Hexagonal La2Co6Ge3 from first principles

The starting structure is that of La2Zn6Ge3 (P-62m), with Zn replaced by Co.

VASP relaxed the atoms and the lattice in PBE, with PBE PAW potentials (Co, Ge_d, La), a 520 eV cutoff, Gaussian smearing of 0.1 eV and 4×4×7 k-points along the computed cell's own vectors. The spins are collinear and spin–orbit coupling is left out, so no moment has an orbital part. An atom's moment is the part within a sphere round it, so the atoms' moments needn't add up to the cell's. In a test, such moments on V to Ni lay typically 0.2 to 0.4 μB from measured ordered moments. In a test, a search of spin orders like the one below ended with antiparallel spins for three in four known antiferromagnets, and with parallel ones for seven in eight ferromagnets.

Computing times, on virtual CPUs of a shared Intel Xeon server
Method | k-points | Work | Runs | Total CPU time
PBE (VASP) | 4×4×7 | 1 cell of 11 atoms, relaxed | 8 | 31 h
A total includes any relaxation, mostly from another method's geometry, and further runs for band edges, spin states, other properties or references, whose cells and meshes can differ.

The PBE formation energy is against the pure elements, each relaxed by the same method, and has no fitted corrections. In a test on known compounds, such values lay typically 0.05 eV per atom from measured enthalpies, and over 0.18 in one case of ten. It doesn't show whether the crystal is stable against other compounds.

The crystal is hexagonal (P-62m). Its 11-atom cell in extended XYZ format, in Å:
11
Lattice="7.2077 0 0 -3.6038 6.242 0 0 0 4.0734" pbc="T T T"
Co 5.34 0 2.037
Co -2.67 4.625 2.037
Co 1.332 0 0
Co 2.938 5.088 0
Co 0.934 1.617 2.037
Co -0.666 1.154 0
Ge 2.713 0 2.037
Ge 2.247 3.892 2.037
Ge -1.357 2.35 2.037
La 3.604 2.081 0
La 0 4.161 0

Spin moments in μB, in the same order of atoms:
PBE: 1.15 1.15 1.34 1.34 1.15 1.34 −0.04 −0.04 −0.04 −0.05 −0.05

Net spin moment of the 11-atom cell: PBE gives 6.97 μB
Formation energy: PBE gives −0.257 eV/atom
Volume: PBE gives 16.66 Å³ per atom

In PBE the state given has parallel spins, and no gap or one of under 0.1 eV. Its spins started with sizes of 2.5 μB on Co. The crystal was first relaxed from a start with parallel spins, and two other patterns of signs were then tried at that geometry. The first state is the one given. The nearest other had antiparallel spins that cancel, and lay within 1 meV per atom of Co of it, above or below. So small a difference leaves the true order open. The relaxation kept the symmetry of the atoms and their starting spins. Any distortions of under 0.02 Å were then averaged out.